Ti5Ir (P4/mmm)

Ti5Ir was derived from Ti5Pd (P4/mmm) by replacing Pd by Ir.

Method
The geometry is from r2SCAN (our DFT code, 500 eV cutoff) under symmetry constraints. Values from PBEsol (our DFT code) follow a separate relaxation.

Computing times, on virtual CPUs of a shared Intel Xeon server
Method | k-points | One run
r2SCAN (our DFT code) | 12×12×3 | 40 s on 1 CPU
PBEsol (our DFT code) | 12×12×3 | 33 s on 1 CPU
rSCAN (GPAW) | 12×12×3 | not given
HSE06 (our DFT code) | 10×10×3 | 68 s on 4 CPUs
HISS+SOC (our DFT code) | 10×10×3 | 2.9 min on 12 CPUs
One run is the wall time to compute the 6-atom cell from scratch, at fixed geometry with those k-points, plus any analysis of its bands, orbitals and charges, which differs between methods.

The plasma energy is the unscreened one, from the bands' slopes on the Fermi surface, which was sampled on a fine grid of its own, and not on the k-mesh. It is not the plasmon's energy, which is shifted by transitions between bands. Among metals that have been measured, Drude fits to optical data mostly come within 10% of such values for simple and noble metals. They are up to about 40% lower for transition metals and their compounds, and lower still for strongly correlated ones. The mean over directions is a root mean square, and can be far from the value in any one direction: here the values in the basal plane and along c differ by a factor of up to 2.0. Spin-orbit coupling can matter with Ir: in tests on metals with 5d elements, it lowered the plasma energy by 5% typically and 17% at most. The resistivity is only the part that phonons cause in a perfect, ordered crystal, by the Boltzmann equation with harmonic phonons and no thermal expansion. In tests, half of 74 compounds measured 1.1 to 2 times r2SCAN's value, or 1.2 to 2.1 times PBEsol's, in part from their defects. A quarter measured more, carbides often several times as much, and a few about a third less than was computed. Spin-orbit coupling is left out, and can matter with Ir: in tests with Ta, W, Re, Ir and Pt, leaving it out put the resistivity 4 to 36% low. With a mean free path under about 3 nm a real metal's resistivity begins to saturate. That is left out, and may be why PBEsol puts titanium's and vanadium's about 25% high. Vanadium's is 60% high in r2SCAN, which makes its coupling too strong. The mean over directions is the inverse of the mean conductivity, and is near a polycrystal's value.

Structure
The crystal is tetragonal, P4/mmm (No. 123), with a = 3.039 Å, c = 10.629 Å. Its sites are Ti 1a (0, 0, 0), 2g (0, 0, 0.3499), 2h (1/2, 1/2, 0.1809); Ir 1d (1/2, 1/2, 1/2).

Properties
Formation energy (eV/atom): r2SCAN gives −0.341, PBEsol gives −0.314
Volume per atom (Å³): r2SCAN gives 16.36, PBEsol gives 15.87
Resistivity from phonons at 300 K (mean over directions), in μΩ cm: r2SCAN gives 65.3, PBEsol gives 67.4
Drude plasma energy (mean over directions), in eV: r2SCAN gives 4.23, PBEsol gives 4.39

It has no band gap in r2SCAN, and the states at the Fermi level are mainly Ti d. It has none in HSE06 or HISS+SOC either.

Stability
At 0 K, r2SCAN finds no imaginary vibration in a supercell of 192 atoms.